Computed properties of PtSe4 (P21/c)

The starting structure is a calculated one from the Alexandria database (agm005544912).

Method
r2SCAN+D3(BJ): meta-GGA DFT (our DFT code), gave the structure
rVV10: plane-wave DFT (our DFT code), relaxed for itself
LDA: all-electron DFT (FLEUR), at the r2SCAN+D3(BJ) geometry

Computing times, on virtual CPUs of a shared Intel Xeon server
Method | k-points | One run
r2SCAN+D3(BJ) (our DFT code) | 5×6×5 | 3.6 min on 2 CPUs
r2SCAN+D3(BJ) (VASP) | 5×6×5 | not given
rVV10 (our DFT code) | 5×6×5 | 3 min on 2 CPUs
LDA (FLEUR) | 5×6×5 | not given
r2SCAN+D3(BJ)+SOC (our DFT code) | 5×6×5 | 6.1 min on 4 CPUs
TM (VASP) | 5×6×5 | not given
HSE06+D3(BJ) (our DFT code) | 5×6×5 | 4 min on 8 CPUs
One run is the wall time to compute the 10-atom cell from scratch, at fixed geometry with those k-points, plus any analysis of its bands, orbitals and charges, which differs between methods.

The density of states is a broadened average over interpolated bands, and can be 20% or more from the value at the Fermi level itself.

Properties
Formation energy (eV/atom): r2SCAN+D3(BJ) gives −0.200, rVV10 gives −0.141
Volume per atom (Å³): r2SCAN+D3(BJ) gives 22.68, rVV10 gives 23.72
Bulk modulus (GPa): rVV10 gives 38
Density of states at E_F (states/eV per atom): r2SCAN+D3(BJ) gives 0.26, rVV10 gives 0.32, LDA gives 0.34
Shear modulus (GPa): rVV10 gives 16
Highest phonon at Γ (cm⁻¹): rVV10 gives 224

It has no band gap in r2SCAN+D3(BJ), and the states at the Fermi level are mainly Se p and Pt d.

Stability
At 0 K, rVV10 finds no imaginary vibration at the zone centre.

Structure
The crystal is monoclinic (P21/c). Its primitive cell in extended XYZ format, in Å:
10
Lattice="6.6251 0 0.0773 0 4.9717 0 -0.2992 0 6.8829" pbc="T T T"
Se 1.246 0.963 1.955
Se 5.08 4.009 5.005
Se 5.23 3.449 1.564
Se 1.096 1.523 5.396
Se 1.61 3.365 6.775
Se 4.716 1.606 0.185
Se 4.566 0.879 3.626
Se 1.76 4.092 3.334
Pt 0 0 0
Pt -0.15 2.486 3.441